Relaxed structures: NiZnGa4

Films of NiZnGa4 with (100) faces were cut to different thicknesses. Each has the bulk's composition, and bare surfaces. Indices refer to the conventional cell of the ordered crystal (C2/m). On the cubic axes of the simpler crystal in which Ni and Zn aren't told apart, (100) is of the type {111}. The in-plane lattice was held at the bulk's, and all atoms relaxed.

The (100) surface of NiZnGa4 (C2/m), 6.7 Å film, relaxed in PBEsol (Quantum ESPRESSO):
12
Lattice="7.1451 0 0 0 4.0544 0 0 0 18.0758" pbc="T T F"
Ga 6.878 2.027 6.611
Ga 3.717 0 6.709
Zn 1.192 0 7.083
Ni 4.697 2.027 7.451
Ga 5.884 0 8.248
Ga 2.418 2.027 8.27
Ga 1.154 0 9.806
Ga 4.833 2.027 9.828
Ni 6.02 0 10.625
Zn 2.38 2.027 10.993
Ga 6.999 2.027 11.366
Ga 3.839 0 11.465

The (100) surface of NiZnGa4 (C2/m), 10.0 Å film, relaxed in PBEsol (Quantum ESPRESSO):
18
Lattice="7.1451 0 0 0 4.0544 0 0 0 21.4031" pbc="T T F"
Ga 6.745 2.027 6.594
Ga 3.626 0 6.781
Zn 1.051 0 6.981
Ni 4.608 2.027 7.55
Ga 2.264 2.027 8.061
Ga 5.793 0 8.268
Ga 1.011 0 9.726
Ga 4.851 2.027 9.919
Ni 5.954 0 10.702
Zn 2.381 2.027 10.702
Ga 7.056 2.027 11.484
Ga 3.751 0 11.677
Ga 6.114 0 13.135
Ga 2.498 2.027 13.342
Ni 0.154 2.027 13.854
Zn 3.711 0 14.422
Ga 1.136 0 14.622
Ga 5.162 2.027 14.809

The (100) surface of NiZnGa4 (C2/m), 13.3 Å film, relaxed in PBEsol (Quantum ESPRESSO):
24
Lattice="7.1451 0 0 0 4.0544 0 0 0 24.7305" pbc="T T F"
Ga 6.708 2.027 6.605
Ga 3.593 0 6.794
Zn 1.004 0 7.047
Ni 4.578 2.027 7.543
Ga 2.246 2.027 8.063
Ga 5.755 0 8.319
Ga 0.977 0 9.751
Ga 4.839 2.027 9.906
Zn 2.323 2.027 10.66
Ni 5.937 0 10.767
Ga 3.671 0 11.496
Ga 7.021 2.027 11.544
Ga 6.076 0 13.187
Ga 2.282 2.027 13.234
Ni 0.016 2.027 13.964
Zn 3.63 0 14.071
Ga 1.114 0 14.824
Ga 4.976 2.027 14.979
Ga 0.197 2.027 16.411
Ga 3.706 0 16.668
Ni 1.375 0 17.188
Zn 4.949 2.027 17.683
Ga 2.359 2.027 17.936
Ga 6.39 0 18.125
